Relaxed structures: MgTi2Mo

Films of MgTi2Mo with (110) faces were cut to different thicknesses. Each has the bulk's composition, and bare surfaces. Indices refer to the conventional cell of the ordered crystal (P4/mmm). The in-plane lattice was held at the bulk's, and all atoms relaxed.

MgTi2Mo (P4/mmm), relaxed in r2SCAN (VASP):
{"group": "P4/mmm", "cell": {"a": 3.246, "c": 6.725}, "sites": [["Mg", "1a", 0, 0, 0], ["Mo", "1b", 0, 0, 0.5], ["Ti", "2h", 0.5, 0.5, 0.2899]]}

MgTi2Mo (P4/mmm), relaxed in optPBE-vdW (VASP):
{"group": "P4/mmm", "cell": {"a": 3.259, "c": 6.706}, "sites": [["Mg", "1a", 0, 0, 0], ["Mo", "1b", 0, 0, 0.5], ["Ti", "2h", 0.5, 0.5, 0.2889]]}

The (110) surface of MgTi2Mo (P4/mmm), 4.5 Å film, relaxed in r2SCAN (VASP):
8
Lattice="6.7242 0 0 0 4.5903 0 0 0 15.2728" pbc="T T F"
Mg 0 2.295 6.433
Mo 3.362 2.295 6.568
Ti 1.974 0 6.663
Ti 4.75 0 6.663
Ti 1.974 2.295 8.61
Ti 4.75 2.295 8.61
Mo 3.362 0 8.704
Mg 0 0 8.84

The (110) surface of MgTi2Mo (P4/mmm), 4.5 Å film, relaxed in PBEsol (VASP):
8
Lattice="6.6775 0 0 0 4.5456 0 0 0 15.2728" pbc="T T F"
Mg 0 2.273 6.407
Mo 3.339 2.273 6.588
Ti 1.958 0 6.671
Ti 4.719 0 6.671
Ti 1.958 2.273 8.601
Ti 4.719 2.273 8.601
Mo 3.339 0 8.685
Mg 0 0 8.866

The (110) surface of MgTi2Mo (P4/mmm), 4.5 Å film, relaxed in optPBE-vdW (VASP):
8
Lattice="6.7059 0 0 0 4.6088 0 0 0 15.2728" pbc="T T F"
Mg 0 2.304 6.363
Mo 3.353 2.304 6.565
Ti 1.952 0 6.67
Ti 4.754 0 6.67
Ti 1.952 2.304 8.603
Ti 4.754 2.304 8.603
Mo 3.353 0 8.708
Mg 0 0 8.909

The (110) surface of MgTi2Mo (P4/mmm), 6.8 Å film, relaxed in r2SCAN (VASP):
12
Lattice="6.7242 0 0 0 4.5903 0 0 0 17.5456" pbc="T T F"
Mg 0 2.295 6.466
Ti 2.019 0 6.553
Ti 4.705 0 6.553
Mo 3.362 2.295 6.63
Mg 0 0 8.773
Mo 3.362 0 8.773
Ti 1.937 2.295 8.773
Ti 4.787 2.295 8.773
Mo 3.362 2.295 10.915
Ti 2.019 0 10.992
Ti 4.705 0 10.992
Mg 0 2.295 11.079

The (110) surface of MgTi2Mo (P4/mmm), 6.8 Å film, relaxed in PBEsol (VASP):
12
Lattice="6.6775 0 0 0 4.5456 0 0 0 17.5456" pbc="T T F"
Mg 0 2.273 6.453
Ti 2.02 0 6.562
Ti 4.657 0 6.562
Mo 3.339 2.273 6.66
Mg 0 0 8.773
Mo 3.339 0 8.773
Ti 1.921 2.273 8.773
Ti 4.757 2.273 8.773
Mo 3.339 2.273 10.886
Ti 2.02 0 10.984
Ti 4.657 0 10.984
Mg 0 2.273 11.093

The (110) surface of MgTi2Mo (P4/mmm), 6.8 Å film, relaxed in optPBE-vdW (VASP):
12
Lattice="6.7059 0 0 0 4.6088 0 0 0 17.5456" pbc="T T F"
Mg 0 2.304 6.414
Ti 2.012 0 6.535
Ti 4.694 0 6.535
Mo 3.353 2.304 6.622
Mg 0 0 8.773
Mo 3.353 0 8.773
Ti 1.919 2.304 8.773
Ti 4.787 2.304 8.773
Mo 3.353 2.304 10.924
Ti 2.012 0 11.01
Ti 4.694 0 11.01
Mg 0 2.304 11.132

The (110) surface of MgTi2Mo (P4/mmm), 9.1 Å film, relaxed in r2SCAN (VASP):
16
Lattice="6.7242 0 0 0 4.5903 0 0 0 19.8184" pbc="T T F"
Mg 0 2.295 6.408
Ti 2.001 0 6.601
Ti 4.723 0 6.601
Mo 3.362 2.295 6.61
Ti 1.926 2.295 8.709
Ti 4.798 2.295 8.709
Mg 0 0 8.766
Mo 3.362 0 8.801
Mo 3.362 2.295 11.017
Ti 1.926 0 11.109
Ti 4.798 0 11.109
Mg 0 2.295 11.053
Mo 3.362 0 13.208
Ti 2.001 2.295 13.218
Ti 4.723 2.295 13.218
Mg 0 0 13.411

The (110) surface of MgTi2Mo (P4/mmm), 9.1 Å film, relaxed in PBEsol (VASP):
16
Lattice="6.6775 0 0 0 4.5456 0 0 0 19.8184" pbc="T T F"
Mg 0 2.273 6.412
Ti 2 0 6.614
Ti 4.678 0 6.614
Mo 3.339 2.273 6.653
Ti 1.915 2.273 8.725
Ti 4.763 2.273 8.725
Mg 0 0 8.768
Mo 3.339 0 8.813
Mg 0 2.273 11.05
Mo 3.339 2.273 11.006
Ti 1.915 0 11.094
Ti 4.763 0 11.094
Mo 3.339 0 13.165
Ti 2 2.273 13.204
Ti 4.678 2.273 13.204
Mg 0 0 13.406

The (110) surface of MgTi2Mo (P4/mmm), 9.1 Å film, relaxed in optPBE-vdW (VASP):
16
Lattice="6.7059 0 0 0 4.6088 0 0 0 19.8184" pbc="T T F"
Mg 0 2.304 6.348
Ti 1.99 0 6.576
Ti 4.716 0 6.576
Mo 3.353 2.304 6.597
Ti 1.911 2.304 8.7
Ti 4.794 2.304 8.7
Mg 0 0 8.764
Mo 3.353 0 8.795
Mo 3.353 2.304 11.023
Ti 1.911 0 11.119
Ti 4.794 0 11.119
Mg 0 2.304 11.055
Mo 3.353 0 13.221
Ti 1.99 2.304 13.243
Ti 4.716 2.304 13.243
Mg 0 0 13.47

The (110) surface of MgTi2Mo (P4/mmm), 11.4 Å film, relaxed in r2SCAN (VASP):
20
Lattice="6.7242 0 0 0 4.5903 0 0 0 22.0913" pbc="T T F"
Mg 0 2.295 6.424
Ti 2.01 0 6.58
Ti 4.714 0 6.58
Mo 3.362 2.295 6.612
Mg 0 0 8.746
Ti 1.93 2.295 8.731
Ti 4.794 2.295 8.731
Mo 3.362 0 8.789
Ti 1.942 0 11.046
Ti 4.782 0 11.046
Mg 0 2.295 11.046
Mo 3.362 2.295 11.046
Mg 0 0 13.345
Mo 3.362 0 13.302
Ti 1.93 2.295 13.361
Ti 4.794 2.295 13.361
Ti 2.01 0 15.511
Ti 4.714 0 15.511
Mo 3.362 2.295 15.479
Mg 0 2.295 15.667

The (110) surface of MgTi2Mo (P4/mmm), 11.4 Å film, relaxed in PBEsol (VASP):
20
Lattice="6.6775 0 0 0 4.5456 0 0 0 22.0913" pbc="T T F"
Mg 0 2.273 6.435
Ti 2.008 0 6.603
Ti 4.669 0 6.603
Mo 3.339 2.273 6.661
Mg 0 0 8.761
Mo 3.339 0 8.808
Ti 1.92 2.273 8.752
Ti 4.758 2.273 8.752
Ti 1.939 0 11.046
Ti 4.738 0 11.046
Mg 0 2.273 11.046
Mo 3.339 2.273 11.046
Mg 0 0 13.331
Mo 3.339 0 13.283
Ti 1.92 2.273 13.339
Ti 4.758 2.273 13.339
Mo 3.339 2.273 15.431
Ti 2.008 0 15.488
Ti 4.669 0 15.488
Mg 0 2.273 15.656

The (110) surface of MgTi2Mo (P4/mmm), 11.4 Å film, relaxed in optPBE-vdW (VASP):
20
Lattice="6.7059 0 0 0 4.6088 0 0 0 22.0913" pbc="T T F"
Mg 0 2.304 6.359
Ti 1.999 0 6.545
Ti 4.706 0 6.545
Mo 3.353 2.304 6.591
Mg 0 0 8.737
Ti 1.916 2.304 8.715
Ti 4.79 2.304 8.715
Mo 3.353 0 8.774
Ti 1.934 0 11.046
Ti 4.772 0 11.046
Mg 0 2.304 11.046
Mo 3.353 2.304 11.046
Mo 3.353 0 13.317
Mg 0 0 13.354
Ti 1.916 2.304 13.376
Ti 4.79 2.304 13.376
Ti 1.999 0 15.546
Ti 4.706 0 15.546
Mo 3.353 2.304 15.501
Mg 0 2.304 15.732
